Relaxed structures: Ca5MgTe5S

In Ca5MgTe5S, every Ca atom was replaced by Cd or Ba. Each began in the structure of Ca5MgTe5S, and the atoms and the lattice relaxed within its symmetry.

Cd5MgTe5S (Cm), unstable to distortion according to a learned potential, relaxed in PBEsol (VASP):
{"group": "Cm", "cell": {"a": 7.325, "b": 12.525, "c": 7.237, "beta": 109.75}, "sites": [["Cd", "2a", 0.002, 0, 0.0209], ["Cd", "4b", 0.0218, 0.1537, 0.5123], ["Cd", "4b", 0.4758, 0.1559, 0.9818], ["Mg", "2a", 0.4712, 0, 0.5091], ["S", "2a", 0.2747, 0, 0.7343], ["Te", "2a", 0.2173, 0.5, 0.2448], ["Te", "4b", 0.244, 0.1688, 0.2544], ["Te", "4b", 0.2759, 0.3357, 0.747]]}

Ba5MgTe5S (Cm), relaxed in PBEsol (VASP):
{"group": "Cm", "cell": {"a": 8.295, "b": 14.15, "c": 8.295, "beta": 111.01}, "sites": [["Ba", "2a", 0.0153, 0, 0.9912], ["Ba", "4b", 0.0083, 0.157, 0.5033], ["Ba", "4b", 0.4927, 0.1657, 0.9917], ["Mg", "2a", 0.4542, 0, 0.5479], ["S", "2a", 0.2694, 0, 0.7396], ["Te", "2a", 0.2552, 0.5, 0.2289], ["Te", "4b", 0.2267, 0.3466, 0.7283], ["Te", "4b", 0.2752, 0.1561, 0.273]]}

Cd5MgTe5S (Cm), held on the lattice of Ca5MgTe5S, relaxed in r2SCAN (VASP):
{"group": "Cm", "cell": {"a": 7.662, "b": 13.148, "c": 7.646, "beta": 110.27}, "sites": [["Cd", "2a", 0.0593, 0, 0.0007], ["Cd", "4b", 0.0758, 0.3376, 0.0472], ["Cd", "4b", 0.479, 0.3495, 0.5663], ["Mg", "2a", 0.4039, 0, 0.5168], ["S", "2a", 0.1973, 0, 0.7104], ["Te", "2a", 0.3242, 0.5, 0.2363], ["Te", "4b", 0.1619, 0.3399, 0.7032], ["Te", "4b", 0.2909, 0.159, 0.2012]]}

Cd5MgTe5S (Cm), held on the lattice of Ca5MgTe5S, relaxed in PBEsol (VASP):
{"group": "Cm", "cell": {"a": 7.549, "b": 12.989, "c": 7.532, "beta": 110.02}, "sites": [["Cd", "2a", 0.0519, 0, 0.9961], ["Cd", "4b", 0.0676, 0.338, 0.0429], ["Cd", "4b", 0.4853, 0.3489, 0.56], ["Mg", "2a", 0.406, 0, 0.5144], ["S", "2a", 0.2025, 0, 0.7177], ["Te", "2a", 0.3232, 0.5, 0.2405], ["Te", "4b", 0.1687, 0.3403, 0.707], ["Te", "4b", 0.2867, 0.1599, 0.2057]]}
